Relaxed structures: Ge3Si3N8

One point defect at a time was put into Ge3Si3N8: N vacancy (site 3 of 4); Si vacancy (4-fold site); Ge vacancy (4-fold site). The perfect cell has 28 atoms. Its lattice was held, and the atoms relaxed.

A neutral Ge vacancy (4-fold site) in Ge3Si3N8 (Imm2), 28-atom cell, spin-polarized, relaxed in PBE (VASP):
27
Lattice="-5.6791 0 0 0 0 5.7034 0 8.0516 0" pbc="T T T"
N -4.082 1.205 0
N -1.597 1.205 0
Si -4.237 3.024 0
Si -1.442 3.024 0
N -4.323 5.001 0
N -1.356 5.001 0
Si -2.84 6.038 0
N -2.84 3.043 1.289
N 0 2.993 1.331
Ge -2.84 1.051 1.443
Ge 0 5.006 1.467
N -2.84 7.036 1.516
N 0 6.951 1.955
N -4.198 0.916 2.852
N -1.482 0.916 2.852
Si 0 1.927 2.852
Ge -2.84 4.015 2.852
N -4.293 5.107 2.852
N -1.386 5.107 2.852
Si -4.136 7.015 2.852
Si -1.543 7.015 2.852
N 0 6.951 3.749
Ge 0 5.006 4.237
N -2.84 7.036 4.187
Ge -2.84 1.051 4.26
N -2.84 3.043 4.414
N 0 2.993 4.372
